Relaxed structures from a DFT study of interstitial N in ZrO2 (Pca21)

They can include metastable forms and reference structures, such as a clean host or a free molecule. Learned potentials proposed many of the starting structures, and made any amorphous part.

A periodic cell (NO64Zr32, charge -3), relaxed in r2SCAN:
97
Lattice="10.5722 0 0 5.2861 -10.1442 0 5.2861 0 -10.1948" pbc="T T T"
Zr 18.628 -6.27 -10.181
Zr 15.981 -3.898 -10.187
Zr 10.657 -3.837 -10.192
Zr 8.072 -1.036 -10.192
Zr 10.956 -8.874 -10.09
Zr 13.361 -6.562 -10.055
N 12.971 -8.586 -9.731
O 19.937 -9.948 -8.95
O 14.769 -10.13 -8.917
O 11.941 -5.363 -8.943
O 17.26 -5.285 -8.907
O 9.314 -4.877 -8.905
O 14.623 -4.93 -8.917
O 12.03 -0.207 -8.934
O 6.599 -0.457 -8.838
O 16.499 -7.988 -8.363
O 8.655 -2.243 -8.376
O 13.919 -2.228 -8.373
O 8.567 -7.217 -8.309
O 5.93 -2.988 -8.304
O 11.295 -2.957 -8.345
O 11.108 -8.064 -8.058
O 13.88 -7.09 -7.994
Zr 13.036 -8.963 -7.683
Zr 18.36 -8.977 -7.693
Zr 13.067 -3.978 -7.693
Zr 7.746 -3.883 -7.656
Zr 10.376 -6.238 -7.625
Zr 15.719 -6.244 -7.598
Zr 10.451 -1.261 -7.629
Zr 5.09 -1.214 -7.64
O 9.147 -9.964 -6.397
O 14.451 -9.988 -6.412
O 11.816 -5.277 -6.361
O 9.157 -4.87 -6.362
O 11.831 -0.223 -6.406
O 6.52 -5.26 -6.326
O 14.462 -4.835 -6.33
O 6.509 -0.188 -6.346
O 7.247 -7.966 -5.886
O 12.513 -2.893 -5.85
O 9.883 -7.212 -5.767
O 15.203 -7.225 -5.75
O 7.238 -2.877 -5.823
O 4.594 -2.188 -5.771
O 9.877 -2.199 -5.789
O 12.557 -7.975 -5.657
Zr 16.02 -8.99 -5.194
Zr 10.759 -8.925 -5.115
Zr 8.09 -6.261 -5.103
Zr 13.443 -6.256 -5.055
Zr 10.764 -3.9 -5.087
Zr 8.08 -1.175 -5.106
Zr 13.393 -1.201 -5.124
Zr 5.462 -3.898 -5.04
O 9.359 -9.963 -3.876
O 14.643 -9.954 -3.867
O 11.992 -0.2 -3.861
O 6.779 -5.258 -3.784
O 12.031 -5.25 -3.796
O 9.382 -4.877 -3.818
O 14.696 -4.896 -3.768
O 6.713 -0.176 -3.817
O 16.542 -7.973 -3.504
O 8.695 -7.3 -3.364
O 11.283 -2.876 -3.276
O 6.011 -2.836 -3.296
O 3.343 -2.194 -3.291
O 8.631 -2.173 -3.264
O 11.27 -7.954 -3.223
O 13.952 -7.249 -3.17
Zr 13.052 -8.953 -2.555
Zr 7.708 -8.917 -2.627
Zr 5.114 -1.157 -2.584
Zr 10.396 -1.163 -2.568
Zr 10.385 -6.236 -2.544
Zr 7.766 -3.882 -2.476
Zr 13.069 -3.869 -2.498
Zr 5.239 -6.368 -2.418
O 9.166 -9.926 -1.36
O 6.871 -7.416 -1.401
O 14.411 -9.98 -1.336
O 11.752 -5.244 -1.255
O 6.336 -4.988 -1.328
O 9.112 -4.92 -1.27
O 6.486 -0.189 -1.279
O 1.216 -0.129 -1.316
O 3.782 -4.913 -1.231
O 4.531 -2.174 -0.773
O 12.494 -7.984 -0.688
O 9.879 -7.267 -0.719
O 1.909 -2.832 -0.7
O 7.211 -2.817 -0.678
O 9.863 -2.203 -0.749
O 4.553 -7.249 -0.555
Zr 10.699 -8.999 -0.014
Zr 8.12 -1.141 -0.025

A periodic cell (NO64Zr32, charge -1), relaxed in r2SCAN:
97
Lattice="10.5722 0 0 5.2861 -10.1442 0 5.2861 0 -10.1948" pbc="T T T"
Zr 10.71 -3.883 -10.184
Zr 10.664 -9.009 -10.12
Zr 13.414 -6.221 -10.075
N 12.467 -8.019 -10.015
O 14.614 -9.964 -8.957
O 19.871 -9.998 -8.912
O 11.966 -5.262 -8.863
O 17.291 -5.279 -8.917
O 9.344 -4.9 -8.912
O 14.65 -4.865 -8.899
O 6.637 -0.332 -8.909
O 11.967 -0.201 -8.947
O 16.543 -7.983 -8.355
O 8.628 -7.277 -8.377
O 11.284 -2.888 -8.357
O 8.635 -2.207 -8.398
O 5.981 -2.946 -8.335
O 13.909 -2.205 -8.347
O 13.914 -7.148 -8.112
O 11.116 -8.141 -8.025
Zr 13.018 -8.953 -7.725
Zr 18.331 -8.985 -7.669
Zr 7.773 -3.897 -7.653
Zr 10.391 -1.19 -7.678
Zr 10.403 -6.272 -7.617
Zr 15.725 -6.256 -7.616
Zr 13.055 -3.909 -7.623
Zr 5.131 -1.217 -7.65
O 9.163 -9.979 -6.391
O 14.432 -9.962 -6.418
O 9.161 -4.904 -6.371
O 6.541 -0.233 -6.374
O 11.807 -0.225 -6.414
O 6.529 -5.276 -6.344
O 11.801 -5.288 -6.336
O 14.46 -4.869 -6.335
O 7.253 -7.998 -5.845
O 9.881 -7.239 -5.773
O 15.211 -7.24 -5.764
O 7.244 -2.908 -5.807
O 12.513 -2.921 -5.803
O 4.601 -2.216 -5.808
O 9.875 -2.204 -5.835
O 12.57 -8.008 -5.74
Zr 10.776 -8.962 -5.159
Zr 16.013 -8.993 -5.159
Zr 8.105 -6.284 -5.095
Zr 13.419 -6.282 -5.086
Zr 5.467 -3.918 -5.076
Zr 10.736 -3.909 -5.084
Zr 8.103 -1.188 -5.121
Zr 13.402 -1.223 -5.147
O 9.383 -10.002 -3.884
O 11.978 -0.271 -3.888
O 14.651 -9.977 -3.846
O 6.751 -5.281 -3.787
O 12.023 -5.28 -3.807
O 9.368 -4.913 -3.821
O 14.689 -4.923 -3.786
O 6.721 -0.207 -3.835
O 6.011 -7.986 -3.399
O 11.283 -7.98 -3.255
O 8.693 -7.315 -3.342
O 6.009 -2.892 -3.266
O 11.277 -2.915 -3.251
O 3.355 -2.205 -3.281
O 8.65 -2.206 -3.267
O 13.95 -7.274 -3.231
Zr 7.802 -9.049 -2.731
Zr 13.054 -8.974 -2.573
Zr 5.14 -1.197 -2.574
Zr 10.414 -1.196 -2.554
Zr 5.199 -6.326 -2.515
Zr 10.412 -6.275 -2.54
Zr 7.784 -3.907 -2.529
Zr 13.077 -3.915 -2.549
O 14.408 -9.995 -1.3
O 9.14 -9.929 -1.326
O 11.815 -5.275 -1.267
O 3.863 -4.893 -1.255
O 9.194 -4.853 -1.287
O 6.494 -0.199 -1.29
O 1.235 -0.121 -1.308
O 7.285 -7.713 -1.221
O 6.487 -5.202 -1.235
O 12.521 -7.982 -0.715
O 4.594 -7.28 -0.708
O 9.898 -7.23 -0.661
O 1.933 -2.872 -0.733
O 7.221 -2.881 -0.712
O 4.57 -2.175 -0.735
O 9.885 -2.176 -0.696
Zr 10.728 -8.964 -0.026
Zr 13.386 -6.265 -0.009
Zr 10.749 -3.9 -0.012
Zr 8.074 -1.197 -0.01
Zr 2.783 -1.144 -0.041

A periodic cell (NO64Zr32, charge +1), relaxed in r2SCAN:
97
Lattice="10.5722 0 0 5.2861 -10.1442 0 5.2861 0 -10.1948" pbc="T T T"
Zr 10.733 -3.904 -10.18
O 19.901 -10.006 -8.996
O 6.686 -0.031 -8.959
O 14.661 -9.96 -8.911
O 12.033 -5.263 -8.868
O 17.306 -5.302 -8.915
O 9.311 -4.904 -8.923
O 14.668 -4.903 -8.914
O 11.966 -0.264 -8.934
N 10.387 -7.662 -8.766
O 16.675 -7.946 -8.387
O 8.949 -7.471 -8.412
O 13.878 -7.288 -8.353
O 6.009 -2.857 -8.403
O 13.931 -2.186 -8.382
O 11.256 -2.947 -8.318
O 8.618 -2.161 -8.347
Zr 18.294 -9.107 -7.655
Zr 15.715 -6.26 -7.654
Zr 7.745 -3.884 -7.668
Zr 5.149 -1.151 -7.681
Zr 10.41 -1.224 -7.653
Zr 13.13 -9.014 -7.592
O 11.058 -8.063 -7.592
Zr 13.113 -3.869 -7.633
Zr 10.466 -6.012 -7.461
O 14.472 -9.976 -6.374
O 9.184 -9.94 -6.396
O 6.516 -5.258 -6.38
O 14.479 -4.882 -6.373
O 6.559 -0.24 -6.379
O 11.816 -0.201 -6.389
O 11.883 -5.188 -6.288
O 9.146 -4.816 -6.348
O 7.27 -7.956 -5.866
O 4.599 -2.181 -5.859
O 15.187 -7.265 -5.844
O 7.234 -2.896 -5.825
O 12.532 -2.851 -5.802
O 9.889 -2.166 -5.78
O 12.605 -8.012 -5.704
O 9.906 -7.094 -5.58
Zr 16.047 -8.958 -5.107
Zr 10.764 -8.915 -5.146
Zr 8.079 -6.254 -5.061
Zr 13.418 -6.246 -5.083
Zr 5.466 -3.872 -5.11
Zr 8.082 -1.191 -5.099
Zr 13.423 -1.177 -5.099
Zr 10.758 -3.84 -5.031
O 14.646 -9.947 -3.853
O 12.013 -0.182 -3.855
O 9.374 -9.924 -3.835
O 12.015 -5.254 -3.791
O 6.709 -5.243 -3.81
O 9.349 -4.851 -3.793
O 14.655 -4.87 -3.825
O 6.709 -0.17 -3.834
O 6.01 -7.969 -3.294
O 13.935 -7.243 -3.307
O 6.008 -2.866 -3.274
O 3.372 -2.175 -3.278
O 8.636 -2.194 -3.272
O 11.27 -7.963 -3.246
O 8.593 -7.224 -3.192
O 11.31 -2.889 -3.245
Zr 7.79 -8.972 -2.561
Zr 13.043 -8.93 -2.592
Zr 5.135 -6.259 -2.576
Zr 10.401 -6.255 -2.567
Zr 5.14 -1.167 -2.562
Zr 10.401 -1.196 -2.615
Zr 7.77 -3.896 -2.542
Zr 13.083 -3.878 -2.55
O 14.417 -10.016 -1.355
O 9.154 -9.957 -1.268
O 11.808 -5.277 -1.27
O 3.88 -4.891 -1.283
O 9.151 -4.892 -1.26
O 1.257 -0.272 -1.34
O 6.515 -0.191 -1.282
O 6.495 -5.283 -1.248
O 4.466 -7.335 -0.9
O 9.867 -2.207 -0.751
O 7.151 -7.971 -0.698
O 12.502 -7.963 -0.722
O 9.851 -7.272 -0.704
O 1.963 -2.912 -0.698
O 7.211 -2.918 -0.702
O 4.582 -2.193 -0.707
Zr 5.359 -9.059 -0.23
Zr 13.372 -6.227 -0.081
Zr 10.742 -8.969 -0.021
Zr 8.083 -6.272 -0.01
Zr 10.736 -3.894 -0.017
Zr 2.808 -1.18 -0.001
Zr 8.088 -1.219 -0.039

A periodic cell (NO64Zr32, charge +3), relaxed in r2SCAN:
97
Lattice="10.5722 0 0 5.2861 -10.1442 0 5.2861 0 -10.1948" pbc="T T T"
Zr 10.646 -3.852 -10.174
Zr 8.112 -1.183 -10.192
Zr 16.104 -9.115 -10.138
Zr 10.641 -9.008 -10.105
N 14.163 -7.983 -10.06
O 19.908 -9.991 -8.899
O 17.301 -5.271 -8.931
O 11.963 -5.212 -8.868
O 9.352 -4.936 -8.918
O 14.617 -4.849 -8.92
O 6.693 -0.233 -8.903
O 12.004 -0.2 -8.906
O 14.642 -10.068 -8.841
O 13.877 -7.387 -8.791
O 11.3 -7.981 -8.355
O 16.539 -7.965 -8.368
O 8.649 -7.315 -8.393
O 11.258 -2.878 -8.365
O 8.64 -2.261 -8.421
O 5.99 -2.921 -8.349
O 13.9 -2.181 -8.335
Zr 15.774 -6.221 -7.652
Zr 12.989 -9.106 -7.569
Zr 18.326 -8.967 -7.61
Zr 10.395 -6.286 -7.625
Zr 7.784 -3.905 -7.64
Zr 13.026 -3.838 -7.583
Zr 5.101 -1.239 -7.636
Zr 10.396 -1.231 -7.585
O 9.138 -9.965 -6.363
O 6.49 -5.287 -6.378
O 11.778 -5.269 -6.354
O 9.129 -4.92 -6.372
O 14.427 -4.925 -6.397
O 6.489 -0.216 -6.356
O 14.392 -9.996 -6.308
O 11.756 -0.179 -6.347
O 15.077 -7.324 -5.975
O 12.471 -7.951 -5.879
O 7.191 -7.961 -5.797
O 9.837 -7.272 -5.806
O 7.211 -2.912 -5.797
O 12.467 -2.875 -5.81
O 4.544 -2.213 -5.825
O 9.817 -2.223 -5.807
Zr 10.723 -8.951 -5.098
Zr 15.983 -8.961 -5.087
Zr 8.074 -6.27 -5.082
Zr 13.365 -6.267 -5.122
Zr 5.428 -3.898 -5.112
Zr 10.71 -3.897 -5.102
Zr 13.359 -1.184 -5.109
Zr 8.073 -1.218 -5.046
O 9.323 -4.875 -3.852
O 14.651 -9.964 -3.784
O 9.327 -9.945 -3.841
O 6.681 -5.262 -3.836
O 11.975 -5.267 -3.831
O 14.608 -4.889 -3.845
O 6.691 -0.167 -3.815
O 11.985 -0.21 -3.819
O 6.048 -7.942 -3.25
O 11.281 -7.938 -3.266
O 13.949 -7.299 -3.328
O 5.995 -2.869 -3.292
O 11.259 -2.892 -3.255
O 3.35 -2.185 -3.283
O 8.672 -7.243 -3.217
O 8.641 -2.155 -3.214
Zr 7.812 -9.008 -2.645
Zr 5.093 -6.261 -2.586
Zr 10.449 -6.19 -2.644
Zr 13.047 -3.881 -2.571
Zr 7.736 -3.845 -2.622
Zr 5.114 -1.175 -2.581
Zr 13.058 -8.979 -2.543
Zr 10.442 -1.16 -2.514
O 9.225 -4.756 -1.354
O 9.189 -9.96 -1.299
O 11.78 -5.296 -1.27
O 6.458 -5.229 -1.307
O 3.833 -4.911 -1.278
O 6.544 -0.286 -1.268
O 1.245 -0.026 -1.252
O 14.422 -9.959 -1.244
O 1.939 -2.856 -0.754
O 4.581 -2.181 -0.753
O 12.474 -7.985 -0.728
O 4.667 -7.287 -0.733
O 9.916 -2.131 -0.66
O 7.666 -7.854 -0.59
O 7.275 -3.014 -0.641
O 9.83 -7.111 -0.482
Zr 8.006 -5.753 -0.057
Zr 13.384 -6.287 -0.006
Zr 10.794 -3.853 -0.015
Zr 8.1 -1.238 -0.005

A periodic cell (NO64Zr32, charge -2, atomic moments summing to 0.8 μB), relaxed in r2SCAN:
97
Lattice="10.5722 0 0 5.2861 -10.1442 0 5.2861 0 -10.1948" pbc="T T T"
Zr 18.633 -6.263 -10.176
Zr 15.996 -3.894 -10.185
Zr 10.68 -3.848 -10.185
Zr 10.862 -8.914 -10.111
Zr 13.362 -6.443 -10.086
N 12.954 -8.52 -9.898
O 14.696 -10.046 -8.913
O 19.925 -9.953 -8.94
O 11.952 -5.336 -8.907
O 17.264 -5.272 -8.899
O 9.321 -4.872 -8.898
O 14.623 -4.91 -8.908
O 11.999 -0.201 -8.934
O 6.622 -0.381 -8.842
O 16.514 -7.976 -8.368
O 8.641 -2.217 -8.377
O 13.912 -2.209 -8.362
O 8.578 -7.224 -8.317
O 5.944 -2.956 -8.318
O 11.284 -2.93 -8.341
O 11.124 -8.056 -8.107
O 13.895 -7.135 -8.082
Zr 13.009 -8.951 -7.674
Zr 18.342 -8.97 -7.682
Zr 13.057 -3.945 -7.662
Zr 10.375 -6.235 -7.618
Zr 15.716 -6.245 -7.604
Zr 7.75 -3.876 -7.647
Zr 5.098 -1.207 -7.636
Zr 10.419 -1.229 -7.645
O 9.141 -9.964 -6.393
O 14.425 -9.973 -6.408
O 9.149 -4.874 -6.353
O 11.809 -0.216 -6.403
O 6.512 -5.26 -6.324
O 11.803 -5.274 -6.346
O 14.448 -4.852 -6.324
O 6.502 -0.184 -6.347
O 7.237 -7.966 -5.874
O 9.877 -7.224 -5.776
O 15.187 -7.235 -5.77
O 7.23 -2.878 -5.815
O 12.513 -2.896 -5.831
O 4.594 -2.194 -5.78
O 9.873 -2.192 -5.8
O 12.55 -7.975 -5.72
Zr 16.013 -8.983 -5.177
Zr 10.748 -8.933 -5.11
Zr 8.089 -6.269 -5.092
Zr 13.428 -6.263 -5.053
Zr 10.754 -3.894 -5.081
Zr 8.082 -1.177 -5.106
Zr 13.391 -1.202 -5.124
Zr 5.457 -3.904 -5.042
O 9.36 -9.973 -3.87
O 14.641 -9.961 -3.856
O 11.993 -0.209 -3.858
O 6.77 -5.271 -3.77
O 12.031 -5.252 -3.792
O 9.378 -4.883 -3.807
O 14.703 -4.918 -3.762
O 6.713 -0.185 -3.817
O 5.972 -7.973 -3.473
O 8.698 -7.308 -3.353
O 6.01 -2.868 -3.272
O 11.286 -2.881 -3.266
O 3.353 -2.202 -3.287
O 8.633 -2.183 -3.263
O 11.287 -7.956 -3.244
O 13.952 -7.26 -3.184
Zr 7.734 -8.951 -2.632
Zr 5.127 -1.172 -2.579
Zr 10.398 -1.175 -2.565
Zr 13.06 -8.963 -2.548
Zr 10.399 -6.247 -2.541
Zr 7.771 -3.89 -2.486
Zr 13.076 -3.881 -2.505
Zr 5.232 -6.357 -2.436
O 9.18 -9.952 -1.363
O 14.438 -9.966 -1.307
O 6.919 -7.512 -1.343
O 11.77 -5.245 -1.253
O 6.406 -5.077 -1.268
O 9.123 -4.921 -1.259
O 1.221 -0.159 -1.309
O 6.502 -0.19 -1.279
O 3.815 -4.909 -1.232
O 4.546 -2.174 -0.75
O 12.501 -7.977 -0.695
O 9.896 -7.25 -0.715
O 1.919 -2.843 -0.7
O 7.212 -2.833 -0.684
O 9.858 -2.203 -0.739
O 4.553 -7.255 -0.58
Zr 10.706 -8.982 -0.02
Zr 8.108 -1.151 -0.017
Zr 2.788 -1.069 -0.014

A periodic cell (NO64Zr32, atomic moments summing to 0.7 μB), relaxed in r2SCAN:
97
Lattice="10.5722 0 0 5.2861 -10.1442 0 5.2861 0 -10.1948" pbc="T T T"
N 12.525 -8.03 -10.163
Zr 10.712 -3.885 -10.187
Zr 13.342 -1.215 -10.19
Zr 10.608 -9.064 -10.127
Zr 13.461 -6.139 -10.068
O 19.864 -10.014 -8.892
O 14.601 -9.937 -8.95
O 11.981 -5.262 -8.874
O 17.305 -5.272 -8.917
O 9.354 -4.899 -8.909
O 14.668 -4.852 -8.889
O 6.647 -0.281 -8.92
O 11.962 -0.199 -8.937
O 8.626 -7.282 -8.373
O 11.28 -2.886 -8.361
O 8.631 -2.195 -8.402
O 16.551 -7.981 -8.348
O 5.997 -2.927 -8.346
O 13.905 -2.208 -8.334
O 11.154 -8.084 -8.154
O 13.924 -7.168 -8.154
Zr 13.02 -8.95 -7.683
Zr 10.385 -1.189 -7.675
Zr 18.323 -8.984 -7.65
Zr 10.404 -6.271 -7.625
Zr 15.731 -6.263 -7.612
Zr 7.782 -3.895 -7.647
Zr 13.047 -3.9 -7.606
Zr 5.131 -1.226 -7.637
O 9.158 -9.981 -6.382
O 14.423 -9.965 -6.399
O 9.155 -4.905 -6.362
O 6.523 -0.216 -6.373
O 11.793 -0.223 -6.405
O 6.529 -5.276 -6.347
O 11.792 -5.289 -6.339
O 14.452 -4.882 -6.336
O 7.24 -8.006 -5.82
O 12.546 -7.999 -5.763
O 9.876 -7.263 -5.806
O 15.197 -7.247 -5.763
O 7.231 -2.904 -5.81
O 12.501 -2.927 -5.796
O 4.593 -2.225 -5.815
O 9.865 -2.209 -5.836
Zr 13.396 -1.235 -5.151
Zr 10.757 -8.968 -5.132
Zr 16.002 -8.994 -5.139
Zr 8.108 -6.292 -5.095
Zr 13.403 -6.279 -5.086
Zr 5.464 -3.922 -5.082
Zr 10.722 -3.914 -5.081
Zr 8.095 -1.196 -5.111
O 9.371 -10.017 -3.88
O 11.969 -0.285 -3.89
O 14.643 -9.981 -3.827
O 6.733 -5.296 -3.794
O 12.009 -5.288 -3.805
O 9.356 -4.926 -3.812
O 14.669 -4.917 -3.794
O 6.713 -0.212 -3.828
O 6.011 -7.997 -3.353
O 8.708 -7.339 -3.353
O 6.006 -2.902 -3.265
O 3.352 -2.209 -3.282
O 8.648 -2.212 -3.265
O 11.287 -7.985 -3.249
O 13.946 -7.276 -3.229
O 11.269 -2.923 -3.246
Zr 7.798 -9.075 -2.762
Zr 13.052 -8.981 -2.565
Zr 13.071 -3.917 -2.553
Zr 5.137 -1.209 -2.566
Zr 5.174 -6.301 -2.539
Zr 10.418 -6.279 -2.533
Zr 7.774 -3.915 -2.541
Zr 10.406 -1.21 -2.547
O 14.4 -9.997 -1.272
O 9.127 -9.922 -1.324
O 11.823 -5.272 -1.264
O 3.87 -4.907 -1.258
O 9.205 -4.84 -1.28
O 6.49 -0.202 -1.282
O 1.221 -0.082 -1.317
O 7.399 -7.642 -1.232
O 6.496 -5.215 -1.244
O 12.536 -7.983 -0.71
O 4.655 -7.293 -0.692
O 1.934 -2.855 -0.746
O 7.225 -2.896 -0.713
O 4.573 -2.175 -0.73
O 9.889 -2.163 -0.68
O 9.914 -7.217 -0.637
Zr 10.738 -8.962 -0.018
Zr 13.392 -6.272 0.001
Zr 10.773 -3.885 -0.012
Zr 2.791 -1.143 -0.034

A periodic cell (NO64Zr32, charge +2, atomic moments summing to 0.8 μB), relaxed in r2SCAN:
97
Lattice="10.5722 0 0 5.2861 -10.1442 0 5.2861 0 -10.1948" pbc="T T T"
Zr 10.73 -3.902 -10.19
O 19.882 -10.011 -9.009
O 6.679 -0.013 -8.971
O 14.663 -9.965 -8.914
O 11.995 -5.317 -8.855
O 17.295 -5.304 -8.918
O 9.291 -4.925 -8.912
O 14.649 -4.901 -8.914
O 11.948 -0.283 -8.938
N 10.314 -7.89 -8.683
O 16.689 -7.94 -8.395
O 13.886 -7.295 -8.362
O 5.997 -2.855 -8.41
O 8.617 -2.16 -8.35
O 13.918 -2.183 -8.381
O 9.031 -7.471 -8.34
O 11.239 -2.991 -8.305
Zr 7.716 -3.868 -7.671
Zr 5.14 -1.155 -7.683
Zr 10.407 -1.242 -7.657
Zr 18.253 -9.129 -7.639
Zr 13.166 -9.023 -7.599
O 11.075 -8.024 -7.603
Zr 15.708 -6.258 -7.647
Zr 13.115 -3.868 -7.633
Zr 10.449 -5.909 -7.437
O 14.482 -9.981 -6.381
O 9.193 -9.919 -6.407
O 6.516 -5.253 -6.378
O 14.469 -4.887 -6.368
O 6.55 -0.207 -6.397
O 11.817 -0.201 -6.394
O 11.867 -5.164 -6.272
O 9.151 -4.775 -6.342
O 7.266 -7.953 -5.868
O 4.603 -2.175 -5.865
O 15.187 -7.267 -5.842
O 7.223 -2.883 -5.838
O 12.537 -2.841 -5.806
O 9.893 -2.151 -5.773
O 12.604 -7.993 -5.721
O 9.908 -7.071 -5.615
Zr 16.044 -8.955 -5.096
Zr 10.764 -8.902 -5.139
Zr 8.076 -6.257 -5.056
Zr 13.42 -6.247 -5.063
Zr 5.462 -3.87 -5.101
Zr 8.075 -1.187 -5.106
Zr 13.433 -1.173 -5.102
Zr 10.763 -3.808 -5.002
O 14.635 -9.943 -3.864
O 12.014 -0.181 -3.866
O 9.379 -9.923 -3.84
O 6.714 -5.246 -3.804
O 12.025 -5.245 -3.785
O 9.351 -4.851 -3.794
O 14.667 -4.875 -3.815
O 6.702 -0.17 -3.847
O 6.005 -7.979 -3.274
O 11.276 -7.955 -3.258
O 13.943 -7.242 -3.281
O 6.015 -2.866 -3.274
O 3.381 -2.174 -3.286
O 8.64 -2.198 -3.286
O 8.603 -7.23 -3.214
O 11.32 -2.884 -3.229
Zr 7.803 -8.979 -2.575
Zr 13.039 -8.937 -2.602
Zr 5.147 -6.26 -2.561
Zr 10.403 -6.25 -2.572
Zr 5.144 -1.168 -2.567
Zr 10.395 -1.192 -2.63
Zr 7.772 -3.896 -2.54
Zr 13.098 -3.871 -2.547
O 14.428 -10.009 -1.37
O 1.269 -0.287 -1.359
O 9.16 -9.96 -1.272
O 11.811 -5.276 -1.273
O 3.883 -4.887 -1.276
O 9.157 -4.894 -1.261
O 6.523 -0.188 -1.289
O 6.504 -5.281 -1.241
O 4.494 -7.311 -0.835
O 9.862 -2.203 -0.761
O 7.159 -7.978 -0.71
O 12.514 -7.966 -0.722
O 9.854 -7.275 -0.715
O 1.965 -2.918 -0.688
O 7.207 -2.924 -0.691
O 4.581 -2.196 -0.711
Zr 5.388 -9.078 -0.275
Zr 13.344 -6.215 -0.104
Zr 10.744 -8.971 -0.026
Zr 8.093 -6.278 -0.015
Zr 10.728 -3.89 -0.026
Zr 2.81 -1.181 -0.008
Zr 8.088 -1.217 -0.049

A periodic cell (NO64Zr32, charge +2, atomic moments summing to 0.8 μB), relaxed in r2SCAN:
97
Lattice="10.5722 0 0 5.2861 -10.1442 0 5.2861 0 -10.1948" pbc="T T T"
Zr 16.047 -8.979 -10.191
Zr 13.38 -6.3 -10.177
Zr 10.777 -3.925 -10.161
Zr 15.988 -3.886 -10.178
Zr 8.185 -1.264 -10.177
Zr 13.37 -1.209 -10.19
Zr 18.532 -6.22 -10.104
N 10.677 -6.862 -9.679
O 14.704 -9.978 -8.902
O 19.969 -9.969 -8.919
O 17.231 -5.238 -8.875
O 14.656 -4.92 -8.889
O 9.266 -4.732 -8.864
O 6.747 -0.154 -8.909
O 12.043 -0.167 -8.906
O 11.089 -7.805 -8.756
O 12.077 -5.16 -8.841
O 16.561 -7.934 -8.382
O 13.865 -7.298 -8.367
O 5.981 -2.854 -8.36
O 11.29 -2.86 -8.371
O 13.934 -2.19 -8.384
O 8.564 -7.16 -8.272
O 8.625 -2.118 -8.273
Zr 13.172 -9.026 -7.599
Zr 18.345 -8.932 -7.629
Zr 15.681 -6.264 -7.609
Zr 10.318 -6.05 -7.567
Zr 13.092 -3.855 -7.595
Zr 7.717 -3.827 -7.629
Zr 5.11 -1.191 -7.605
Zr 10.465 -1.197 -7.613
O 14.455 -9.955 -6.351
O 9.15 -9.944 -6.358
O 6.513 -0.162 -6.378
O 11.806 -0.159 -6.356
O 6.486 -5.251 -6.347
O 11.768 -5.224 -6.307
O 14.411 -4.908 -6.325
O 9.131 -4.832 -6.326
O 12.463 -7.921 -5.927
O 9.853 -7.256 -5.866
O 7.203 -7.943 -5.8
O 15.121 -7.285 -5.797
O 7.195 -2.871 -5.795
O 12.495 -2.851 -5.798
O 4.557 -2.204 -5.83
O 9.889 -2.165 -5.756
Zr 16.037 -8.958 -5.064
Zr 10.728 -8.948 -5.102
Zr 8.095 -6.268 -5.092
Zr 13.351 -6.271 -5.072
Zr 5.438 -3.885 -5.083
Zr 8.09 -1.2 -5.091
Zr 13.381 -1.175 -5.075
Zr 10.751 -3.864 -5.031
O 9.378 -9.978 -3.813
O 14.623 -9.971 -3.828
O 6.702 -5.293 -3.806
O 12.027 -5.27 -3.764
O 9.36 -4.906 -3.79
O 14.65 -4.888 -3.795
O 6.707 -0.202 -3.825
O 11.996 -0.19 -3.818
O 11.324 -7.942 -3.31
O 8.666 -7.297 -3.298
O 6.008 -2.915 -3.258
O 8.651 -2.229 -3.279
O 6.002 -7.986 -3.212
O 13.973 -7.288 -3.234
O 11.319 -2.927 -3.209
O 3.365 -2.213 -3.249
Zr 13.052 -8.979 -2.567
Zr 5.162 -6.232 -2.619
Zr 5.145 -1.204 -2.552
Zr 10.401 -1.239 -2.618
Zr 7.822 -8.987 -2.547
Zr 10.417 -6.265 -2.533
Zr 7.774 -3.915 -2.533
Zr 13.096 -3.914 -2.484
O 9.206 -9.996 -1.256
O 14.491 -9.979 -1.305
O 6.514 -5.32 -1.255
O 1.345 -0.41 -1.326
O 6.545 -0.2 -1.269
O 11.759 -5.273 -1.227
O 3.884 -5.059 -1.223
O 9.134 -4.907 -1.242
O 7.231 -8.075 -0.735
O 12.567 -7.946 -0.724
O 9.856 -7.294 -0.729
O 7.234 -2.904 -0.724
O 4.599 -2.26 -0.725
O 9.892 -2.165 -0.719
O 2.004 -2.987 -0.616
O 4.664 -7.422 -0.489
Zr 5.547 -9.354 -0.116
